Relaxed structures: TaV2

One point defect at a time was put into TaV2: V vacancy (6-fold site); Ta vacancy. The perfect cell has 36 atoms. Its lattice was held, and the atoms relaxed.

TaV2 (P63/mmc), relaxed in r2SCAN+SOC:
{"group": "P6_3/mmc", "cell": {"a": 5.061, "c": 8.053}, "sites": [["Ta", "4f", "1/3", "2/3", 0.062], ["V", "2a", 0, 0, 0], ["V", "6h", 0.1698, 0.3396, 0.75]]}

A neutral V vacancy (6-fold site) in TaV2 (P63/mmc), 36-atom cell, relaxed in r2SCAN:
{"group": "P-31m", "cell": {"a": 8.779, "c": 8.043}, "sites": [["Ta", "6k", 0, 0.3306, 0.562], ["Ta", "6k", 0, 0.3428, 0.938], ["V", "1b", 0, 0, 0.5], ["V", "2c", "1/3", "2/3", 0], ["V", "2d", "1/3", "2/3", 0.5], ["V", "6k", 0, 0.162, 0.2283], ["V", "12l", 0.1621, 0.4936, 0.251]]}

A neutral V vacancy (6-fold site) in TaV2 (P63/mmc), 36-atom cell, relaxed in PBEsol:
{"group": "P-31m", "cell": {"a": 8.711, "c": 8.001}, "sites": [["Ta", "6k", 0, 0.3306, 0.562], ["Ta", "6k", 0, 0.3423, 0.9378], ["V", "1b", 0, 0, 0.5], ["V", "2c", "1/3", "2/3", 0], ["V", "2d", "1/3", "2/3", 0.5], ["V", "6k", 0, 0.1619, 0.2283], ["V", "12l", 0.1623, 0.4938, 0.2509]]}

A neutral V vacancy (6-fold site) in TaV2 (P63/mmc), 36-atom cell, relaxed in r2SCAN+SOC:
{"group": "P-31m", "cell": {"a": 8.766, "c": 8.053}, "sites": [["Ta", "6k", 0, 0.3306, 0.5621], ["Ta", "6k", 0, 0.3427, 0.9379], ["V", "1b", 0, 0, 0.5], ["V", "2c", "1/3", "2/3", 0], ["V", "2d", "1/3", "2/3", 0.5], ["V", "6k", 0, 0.1621, 0.2284], ["V", "12l", 0.1622, 0.4937, 0.2509]]}

A neutral Ta vacancy in TaV2 (P63/mmc), 36-atom cell, relaxed in r2SCAN:
{"group": "P31m", "cell": {"a": 8.779, "c": 8.043}, "sites": [["Ta", "1a", 0, 0, 0.4445], ["Ta", "2b", "1/3", "2/3", 0.061], ["Ta", "2b", "1/3", "2/3", 0.4389], ["Ta", "3c", 0, 0.6571, 0.9352], ["Ta", "3c", 0, 0.6657, 0.5626], ["V", "3c", 0, 0.1617, 0.7467], ["V", "3c", 0, 0.3305, 0.0004], ["V", "3c", 0, 0.3341, 0.4993], ["V", "3c", 0, 0.5053, 0.2504], ["V", "6d", 0.166, 0.8288, 0.2503], ["V", "6d", 0.1694, 0.5009, 0.7513]]}

A neutral Ta vacancy in TaV2 (P63/mmc), 36-atom cell, relaxed in PBEsol:
{"group": "P31m", "cell": {"a": 8.711, "c": 8.001}, "sites": [["Ta", "1a", 0, 0, 0.5566], ["Ta", "2b", "1/3", "2/3", 0.5617], ["Ta", "2b", "1/3", "2/3", 0.9389], ["Ta", "3c", 0, 0.3343, 0.4372], ["Ta", "3c", 0, 0.3408, 0.0644], ["V", "3c", 0, 0.4953, 0.7495], ["V", "3c", 0, 0.6661, 0.5006], ["V", "3c", 0, 0.669, 0.9996], ["V", "3c", 0, 0.8382, 0.2524], ["V", "6d", 0.1645, 0.3352, 0.7499], ["V", "6d", 0.169, 0.6673, 0.249]]}

A neutral Ta vacancy in TaV2 (P63/mmc), 36-atom cell, relaxed in r2SCAN+SOC:
{"group": "P31m", "cell": {"a": 8.766, "c": 8.053}, "sites": [["Ta", "1a", 0, 0, 0.5559], ["Ta", "2b", "1/3", "2/3", 0.5611], ["Ta", "2b", "1/3", "2/3", 0.9389], ["Ta", "3c", 0, 0.3343, 0.4373], ["Ta", "3c", 0, 0.3427, 0.0648], ["V", "3c", 0, 0.4949, 0.7496], ["V", "3c", 0, 0.666, 0.5005], ["V", "3c", 0, 0.6696, 0.9996], ["V", "3c", 0, 0.8382, 0.2534], ["V", "6d", 0.1657, 0.3369, 0.7498], ["V", "6d", 0.1694, 0.6684, 0.2486]]}
